Trigonal Ti3CN from first principles

Ti3CN was built from Zr3CN (R-3; itself made from Zr3N2 by substitution) by replacing Zr by Ti.

Method
VASP relaxed the cell in PBEsol, with PBE PAW potentials (C, N, Ti_sv), a 520 eV cutoff, Gaussian smearing of 0.1 eV. A copy was also relaxed with the machine-learned potential PET-OMat-S.

Computing times, on virtual CPUs of a shared server
Method | k-points | One run
PBEsol (VASP) | 7×7×7 | 2.2 min on 2 CPUs
PET-OMat-S | n/a | under 1 s on 1 CPU
One run is the wall time to compute the 10-atom cell from scratch, at fixed geometry with those k-points, plus any analysis of its bands, orbitals and charges, which differs between methods.

The density of states is a broadened average over interpolated bands, and can be 20% or more from the value at the Fermi level itself. The formation energy's elemental references include diamond-cubic C.

Properties
Property | PBEsol | PET-OMat-S
Formation energy (eV/atom) | −1.198 | −1.119
Volume per atom (Å³) | 11.30 | 11.65
Bulk modulus (GPa) | n/a | 193
Density of states at E_F (states/eV per atom) | 0.72 | n/a

It has no band gap in PBEsol, and the states at the Fermi level are mainly Ti d.

Stability
At 0 K, PET-OMat-S finds no imaginary vibration in a supercell of 80 atoms.

Structure
{"space_group": "R-3 (No. 148, hexagonal axes)", "abc_angstrom": [5.199, 5.199, 14.484], "angles": [90, 90, 120], "sites": [["C", "6c", 0, 0, 0.1574], ["N", "6c", 0, 0, 0.3397], ["Ti", "18f", 0.0052, 0.3228, 0.2498]]}